Relaxed structures: C10H5ClF2N2OS

In C10H5ClF2N2OS, every N atom was replaced by P or As. Each began in the structure of C10H5ClF2N2OS, and the atoms and the lattice relaxed within its symmetry.

C10H5ClF2N2OS (P-1), relaxed in rVV10 (our DFT code) (doubtful: the result may have an error that comes from the set-up or the analysis):
{"group": "P-1", "cell": {"a": 6.856, "b": 7.033, "c": 12.024, "alpha": 101.62, "beta": 97.83, "gamma": 112.03}, "sites": [["C", "2i", 0.0342, 0.5917, 0.8372], ["C", "2i", 0.0462, 0.7274, 0.9434], ["C", "2i", 0.1655, 0.5091, 0.2579], ["C", "2i", 0.2138, 0.5432, 0.8285], ["C", "2i", 0.2246, 0.8144, 0.037], ["C", "2i", 0.3081, 0.6516, 0.4661], ["C", "2i", 0.3474, 0.1482, 0.3937], ["C", "2i", 0.3963, 0.6269, 0.9203], ["C", "2i", 0.3983, 0.7626, 0.0227], ["C", "2i", 0.4764, 0.7959, 0.654], ["Cl", "2i", 0.0782, 0.0127, 0.3208], ["F", "2i", 0.121, 0.2173, 0.0435], ["F", "2i", 0.4218, 0.1477, 0.8878], ["H", "2i", 0.0162, 0.5331, 0.613], ["H", "2i", 0.2105, 0.4351, 0.7487], ["H", "2i", 0.2262, 0.9201, 0.117], ["H", "2i", 0.4672, 0.4124, 0.089], ["H", "2i", 0.4795, 0.8328, 0.7464], ["N", "2i", 0.136, 0.5426, 0.3703], ["N", "2i", 0.2805, 0.6813, 0.574], ["O", "2i", 0.3505, 0.5687, 0.2398], ["S", "2i", 0.4226, 0.2392, 0.5465]]}

C10H5ClF2N2OS (P-1), relaxed in r2SCAN+D3(BJ) (VASP) (doubtful: the result may have an error that comes from the set-up or the analysis):
{"group": "P-1", "cell": {"a": 6.828, "b": 6.972, "c": 11.947, "alpha": 101.2, "beta": 98.11, "gamma": 111.9}, "sites": [["C", "2i", 0.0359, 0.593, 0.8368], ["C", "2i", 0.0476, 0.7274, 0.943], ["C", "2i", 0.1637, 0.5072, 0.2581], ["C", "2i", 0.2153, 0.5445, 0.8281], ["C", "2i", 0.2255, 0.8137, 0.0367], ["C", "2i", 0.307, 0.6503, 0.4656], ["C", "2i", 0.3497, 0.1504, 0.3947], ["C", "2i", 0.3974, 0.6272, 0.92], ["C", "2i", 0.3988, 0.7617, 0.0223], ["C", "2i", 0.4749, 0.7943, 0.6534], ["Cl", "2i", 0.0825, 0.0153, 0.3232], ["F", "2i", 0.1197, 0.2179, 0.0443], ["F", "2i", 0.422, 0.1499, 0.8884], ["H", "2i", 0.0166, 0.5328, 0.6127], ["H", "2i", 0.2124, 0.4377, 0.7482], ["H", "2i", 0.2271, 0.9187, 0.1165], ["H", "2i", 0.4659, 0.4118, 0.089], ["H", "2i", 0.4787, 0.8314, 0.7459], ["N", "2i", 0.1348, 0.5418, 0.3702], ["N", "2i", 0.2794, 0.68, 0.5735], ["O", "2i", 0.3481, 0.5655, 0.2399], ["S", "2i", 0.4262, 0.2417, 0.5466]]}

C10H5ClF2P2OS (P-1), relaxed in r2SCAN+D3(BJ) (VASP) (doubtful: the result may have an error that comes from the set-up or the analysis):
{"group": "P-1", "cell": {"a": 7.204, "b": 8.177, "c": 10.98, "alpha": 102.94, "beta": 101.02, "gamma": 107.52}, "sites": [["C", "2i", 0.0892, 0.6156, 0.8983], ["C", "2i", 0.1121, 0.5064, 0.1872], ["C", "2i", 0.1144, 0.7695, 0.9973], ["C", "2i", 0.2657, 0.5804, 0.8876], ["C", "2i", 0.294, 0.2074, 0.4236], ["C", "2i", 0.3002, 0.8815, 0.0823], ["C", "2i", 0.3451, 0.7132, 0.4419], ["C", "2i", 0.4135, 0.2776, 0.3515], ["C", "2i", 0.4551, 0.6892, 0.9705], ["C", "2i", 0.4667, 0.8368, 0.0669], ["Cl", "2i", 0.0354, 0.1394, 0.3798], ["F", "2i", 0.047, 0.1863, 0.9863], ["F", "2i", 0.3508, 0.0564, 0.8491], ["H", "2i", 0.0186, 0.3877, 0.6248], ["H", "2i", 0.2546, 0.462, 0.8138], ["H", "2i", 0.3139, 0.998, 0.1583], ["H", "2i", 0.3484, 0.2957, 0.2603], ["H", "2i", 0.4106, 0.3406, 0.0382], ["O", "2i", 0.2713, 0.495, 0.1689], ["P", "2i", 0.1304, 0.7023, 0.322], ["P", "2i", 0.3258, 0.6547, 0.5809], ["S", "2i", 0.4154, 0.1962, 0.5704]]}

C10H5ClF2As2OS (P-1), relaxed in r2SCAN+D3(BJ) (VASP) (doubtful: the result may have an error that comes from the set-up or the analysis):
{"group": "P-1", "cell": {"a": 7.254, "b": 8.457, "c": 11.098, "alpha": 103.52, "beta": 101.0, "gamma": 107.68}, "sites": [["As", "2i", 0.1345, 0.7258, 0.3194], ["As", "2i", 0.3228, 0.654, 0.5897], ["C", "2i", 0.0894, 0.6135, 0.9001], ["C", "2i", 0.112, 0.5092, 0.1815], ["C", "2i", 0.1169, 0.7685, 0.9945], ["C", "2i", 0.2638, 0.5775, 0.8908], ["C", "2i", 0.2847, 0.2076, 0.4177], ["C", "2i", 0.3031, 0.8805, 0.0769], ["C", "2i", 0.3543, 0.722, 0.4466], ["C", "2i", 0.3967, 0.2764, 0.3445], ["C", "2i", 0.4536, 0.6861, 0.9712], ["C", "2i", 0.4674, 0.8346, 0.0634], ["Cl", "2i", 0.0259, 0.1366, 0.3771], ["F", "2i", 0.043, 0.187, 0.9913], ["F", "2i", 0.3498, 0.0591, 0.8548], ["H", "2i", 0.0232, 0.3688, 0.6238], ["H", "2i", 0.2507, 0.4591, 0.8199], ["H", "2i", 0.319, 0.998, 0.1495], ["H", "2i", 0.327, 0.293, 0.2553], ["H", "2i", 0.4135, 0.344, 0.0366], ["O", "2i", 0.2696, 0.4962, 0.1661], ["S", "2i", 0.4066, 0.193, 0.5613]]}
